Relaxed structures: In3AsSb2

In In3AsSb2, every In atom was replaced by Al or Ga. Each began in the structure of In3AsSb2, and the atoms and the lattice relaxed within its symmetry.

In3AsSb2 (I-4m2), relaxed in SCAN (VASP):
{"group": "I-4m2", "cell": {"a": 4.515, "c": 19.109}, "sites": [["As", "2c", 0, 0.5, 0.25], ["In", "2a", 0, 0, 0], ["In", "4e", 0, 0, 0.326], ["Sb", "4f", 0, 0.5, 0.587]]}

Al3AsSb2 (I-4m2), relaxed in SCAN (VASP):
{"group": "I-4m2", "cell": {"a": 4.25, "c": 17.992}, "sites": [["Al", "2a", 0, 0, 0], ["Al", "4e", 0, 0, 0.3248], ["As", "2c", 0, 0.5, 0.25], ["Sb", "4f", 0, 0.5, 0.5876]]}

Ga3AsSb2 (I-4m2), held on the lattice of In3AsSb2, relaxed in r2SCAN (VASP):
{"group": "I-4m2", "cell": {"a": 4.539, "c": 19.185}, "sites": [["As", "2c", 0, 0.5, 0.25], ["Ga", "2a", 0, 0, 0], ["Ga", "4e", 0, 0, 0.3268], ["Sb", "4f", 0, 0.5, 0.5867]]}
